Relaxed structures: W3Mo

In W3Mo, every Mo atom was replaced by Ti or V. Each began in the structure of W3Mo, and the atoms and the lattice relaxed within its symmetry.

W3Mo (Fm-3m), relaxed in mBEEF (VASP):
{"group": "Fm-3m", "cell": {"a": 6.272}, "sites": [["Mo", "4b", 0, 0, 0.5], ["W", "4a", 0, 0, 0], ["W", "8c", 0.25, 0.25, 0.25]]}

W3Mo (Fm-3m), relaxed in r2SCAN+SOC (our DFT code):
{"group": "Fm-3m", "cell": {"a": 6.329}, "sites": [["Mo", "4b", 0, 0, 0.5], ["W", "4a", 0, 0, 0], ["W", "8c", 0.25, 0.25, 0.25]]}

W3Mo (Fm-3m), relaxed in HSE06 (our DFT code):
{"group": "Fm-3m", "cell": {"a": 6.316}, "sites": [["Mo", "4b", 0, 0, 0.5], ["W", "4a", 0, 0, 0], ["W", "8c", 0.25, 0.25, 0.25]]}

W3Mo (Fm-3m), relaxed in HISS (our DFT code):
{"group": "Fm-3m", "cell": {"a": 6.301}, "sites": [["Mo", "4b", 0, 0, 0.5], ["W", "4a", 0, 0, 0], ["W", "8c", 0.25, 0.25, 0.25]]}

W3Ti (Fm-3m), relaxed in mBEEF (VASP):
{"group": "Fm-3m", "cell": {"a": 6.262}, "sites": [["Ti", "4b", 0, 0, 0.5], ["W", "4a", 0, 0, 0], ["W", "8c", 0.25, 0.25, 0.25]]}

W3Ti (Fm-3m), relaxed in HSE06 (our DFT code):
{"group": "Fm-3m", "cell": {"a": 6.311}, "sites": [["Ti", "4b", 0, 0, 0.5], ["W", "4a", 0, 0, 0], ["W", "8c", 0.25, 0.25, 0.25]]}

W3Ti (Fm-3m), relaxed in HISS (our DFT code):
{"group": "Fm-3m", "cell": {"a": 6.301}, "sites": [["Ti", "4b", 0, 0, 0.5], ["W", "4a", 0, 0, 0], ["W", "8c", 0.25, 0.25, 0.25]]}

W3V (Fm-3m), relaxed in LDA (VASP):
{"group": "Fm-3m", "cell": {"a": 6.172}, "sites": [["V", "4b", 0, 0, 0.5], ["W", "4a", 0, 0, 0], ["W", "8c", 0.25, 0.25, 0.25]]}

W3V (Fm-3m), relaxed in mBEEF (VASP):
{"group": "Fm-3m", "cell": {"a": 6.191}, "sites": [["V", "4b", 0, 0, 0.5], ["W", "4a", 0, 0, 0], ["W", "8c", 0.25, 0.25, 0.25]]}

W3V (Fm-3m), relaxed in r2SCAN+SOC (our DFT code):
{"group": "Fm-3m", "cell": {"a": 6.245}, "sites": [["V", "4b", 0, 0, 0.5], ["W", "4a", 0, 0, 0], ["W", "8c", 0.25, 0.25, 0.25]]}

W3V (Fm-3m), relaxed in HSE06 (our DFT code):
{"group": "Fm-3m", "cell": {"a": 6.228}, "sites": [["V", "4b", 0, 0, 0.5], ["W", "4a", 0, 0, 0], ["W", "8c", 0.25, 0.25, 0.25]]}

W3V (Fm-3m), relaxed in HISS (our DFT code):
{"group": "Fm-3m", "cell": {"a": 6.213}, "sites": [["V", "4b", 0, 0, 0.5], ["W", "4a", 0, 0, 0], ["W", "8c", 0.25, 0.25, 0.25]]}

W3Ti (Fm-3m), held on the lattice of W3Mo, relaxed in r2SCAN (our DFT code):
{"group": "Fm-3m", "cell": {"a": 6.328}, "sites": [["Ti", "4b", 0, 0, 0.5], ["W", "4a", 0, 0, 0], ["W", "8c", 0.25, 0.25, 0.25]]}

W3Ti (Fm-3m), held on the lattice of W3Mo, relaxed in PBEsol (our DFT code):
{"group": "Fm-3m", "cell": {"a": 6.297}, "sites": [["Ti", "4b", 0, 0, 0.5], ["W", "4a", 0, 0, 0], ["W", "8c", 0.25, 0.25, 0.25]]}

W3Ti (Fm-3m), held on the lattice of W3Mo, relaxed in mBEEF (VASP):
{"group": "Fm-3m", "cell": {"a": 6.271}, "sites": [["Ti", "4b", 0, 0, 0.5], ["W", "4a", 0, 0, 0], ["W", "8c", 0.25, 0.25, 0.25]]}

W3Ti (Fm-3m), held on the lattice of W3Mo, relaxed in r2SCAN+SOC (our DFT code):
{"group": "Fm-3m", "cell": {"a": 6.329}, "sites": [["Ti", "4b", 0, 0, 0.5], ["W", "4a", 0, 0, 0], ["W", "8c", 0.25, 0.25, 0.25]]}

W3Ti (Fm-3m), held on the lattice of W3Mo, relaxed in HSE06 (our DFT code):
{"group": "Fm-3m", "cell": {"a": 6.316}, "sites": [["Ti", "4b", 0, 0, 0.5], ["W", "4a", 0, 0, 0], ["W", "8c", 0.25, 0.25, 0.25]]}

W3Ti (Fm-3m), held on the lattice of W3Mo, relaxed in HISS (our DFT code):
{"group": "Fm-3m", "cell": {"a": 6.301}, "sites": [["Ti", "4b", 0, 0, 0.5], ["W", "4a", 0, 0, 0], ["W", "8c", 0.25, 0.25, 0.25]]}
